PbSn3Te4 (Cmmm)

The starting structure is a calculated one from the Alexandria database (agm006012941).

Method
PBEsol: plane-wave DFT (VASP), gave the structure
PBEsol0: hybrid DFT (PySCF), at the PBEsol geometry
PET-OMAD-S: machine-learned potential, relaxed for itself
r2SCAN: meta-GGA DFT (VASP), relaxed for itself

Computing times, on virtual CPUs of a shared Intel Xeon server
Method | k-points | One run
PBEsol (VASP) | 4×4×6 | not given
r2SCAN (VASP) | 4×4×6 | not given
HSE06 (PySCF) | 2×2×3 | 9.2 min on 1 CPU
PBEsol0 (PySCF) | 2×2×3 | 9 min on 1 CPU
PET-OMAD-S | n/a | under 1 s on 1 CPU
One run is the wall time to compute the 8-atom cell from scratch, at fixed geometry with those k-points, plus any analysis of its bands, orbitals and charges, which differs between methods.

Spin-orbit coupling is left out of the properties listed below, though the crystal holds Pb and Te. PBEsol0 is a global hybrid on PBEsol.

Properties
Property | Method and value
Band gap (eV) | PBEsol gives 0.00, PBEsol0 gives 0.57, r2SCAN gives 0.19
Formation energy (eV/atom) | PBEsol gives −0.310, PET-OMAD-S gives −0.314, r2SCAN gives −0.322
Volume per atom (Å³) | PBEsol gives 31.68, PET-OMAD-S gives 31.59, r2SCAN gives 33.01
Bulk modulus (GPa) | PBEsol gives 46, PET-OMAD-S gives 45, r2SCAN gives 43
Shear modulus (GPa) | PBEsol gives 29, PET-OMAD-S gives 22, r2SCAN gives 30
Debye temperature from elasticity (K) | PBEsol gives 212, PET-OMAD-S gives 186, r2SCAN gives 215

It has no band gap in PBEsol.

Stability
The polar vibrations of monochalcogenides of Ge, Sn or Pb are sensitive to the pseudopotential, the basis and, with a narrow gap or none, the k-mesh. Under one functional, two programs can differ on them by tens of cm⁻¹, and even on whether the cell is stable, so a difference between methods needn't come from the functional. At 0 K, PBEsol finds no imaginary vibration at the zone centre, though r2SCAN finds it unstable, with imaginary vibration at the zone centre (down to 47i cm⁻¹).

Structure
Orthorhombic, Cmmm (No. 65), with a = 8.960 Å, b = 12.658 Å, c = 4.469 Å
Sn 2b (0, 1/2, 0), 4f (1/4, 1/4, 1/2)
Te 4h (0.255, 0, 1/2), 4i (0, 0.2526, 0)
Pb 2a (0, 0, 0)

Sn has 6 Te at 3.13 to 3.16 Å.